Relaxed structures: YbZnSn

Films of YbZnSn were cut with (10-10) or (11-20) faces. Each has the bulk's composition, and bare surfaces. The in-plane lattice was held at the bulk's, and all atoms relaxed.

YbZnSn (P63mc), relaxed in r2SCAN+rVV10:
{"group": "P6_3mc", "cell": {"a": 4.604, "c": 7.293}, "sites": [["Sn", "2b", "1/3", "2/3", 0.7739], ["Yb", "2a", 0, 0, 0.499], ["Zn", "2b", "1/3", "2/3", 0.1874]]}

The (11-20) surface of YbZnSn (P63mc), 9.2 Å film, relaxed in r2SCAN:
24
Lattice="7.3707 0 0 0 8.0101 0 0 0 19.8982" pbc="T T F"
Sn 1.61 1.402 6.346
Sn 5.295 6.609 6.346
Zn 6.174 1.158 6.501
Yb 3.645 3.963 6.517
Yb 7.33 4.047 6.517
Zn 2.489 6.852 6.501
Sn 5.351 2.658 8.738
Sn 1.665 5.352 8.738
Yb 3.722 0.021 8.828
Zn 2.195 2.636 8.78
Zn 5.881 5.374 8.78
Yb 0.037 7.99 8.828
Zn 5.881 1.369 11.118
Yb 0.037 3.985 11.071
Yb 3.722 4.026 11.071
Zn 2.195 6.641 11.118
Sn 1.665 1.347 11.16
Sn 5.351 6.663 11.16
Yb 7.33 0.042 13.381
Zn 2.489 2.847 13.397
Zn 6.174 5.163 13.397
Yb 3.645 7.968 13.381
Sn 5.295 2.603 13.552
Sn 1.61 5.407 13.552

The (11-20) surface of YbZnSn (P63mc), 9.2 Å film, relaxed in PBEsol:
24
Lattice="7.1882 0 0 0 7.9638 0 0 0 19.8982" pbc="T T F"
Sn 1.595 1.387 6.36
Sn 5.189 6.577 6.36
Zn 5.957 1.216 6.512
Yb 3.594 3.927 6.514
Yb 0 4.036 6.514
Zn 2.363 6.748 6.512
Yb 3.623 0.017 8.792
Zn 2.139 2.628 8.782
Sn 5.228 2.651 8.776
Sn 1.634 5.313 8.776
Zn 5.733 5.336 8.782
Yb 0.029 7.947 8.792
Sn 1.634 1.331 11.122
Zn 5.733 1.354 11.116
Yb 0.029 3.965 11.106
Yb 3.623 3.999 11.106
Zn 2.139 6.61 11.116
Sn 5.228 6.633 11.122
Yb 0 0.054 13.385
Zn 2.363 2.766 13.386
Zn 5.957 5.198 13.386
Yb 3.594 7.909 13.385
Sn 5.189 2.595 13.539
Sn 1.595 5.369 13.539

The (11-20) surface of YbZnSn (P63mc), 9.2 Å film, relaxed in r2SCAN+rVV10:
24
Lattice="7.2932 0 0 0 7.9742 0 0 0 19.8982" pbc="T T F"
Sn 1.6 1.386 6.357
Sn 5.246 6.588 6.357
Zn 6.082 1.19 6.505
Yb 3.628 3.934 6.504
Yb 7.274 4.04 6.504
Zn 2.435 6.784 6.505
Yb 3.676 0.016 8.813
Zn 2.18 2.628 8.779
Sn 5.294 2.649 8.757
Sn 1.647 5.325 8.757
Zn 5.826 5.346 8.779
Yb 0.029 7.958 8.813
Sn 1.647 1.338 11.141
Zn 5.826 1.359 11.119
Yb 0.029 3.971 11.085
Yb 3.676 4.003 11.085
Zn 2.18 6.615 11.119
Sn 5.294 6.636 11.141
Yb 7.274 0.053 13.394
Zn 2.435 2.797 13.393
Zn 6.082 5.177 13.393
Yb 3.628 7.922 13.394
Sn 5.246 2.601 13.541
Sn 1.6 5.373 13.541
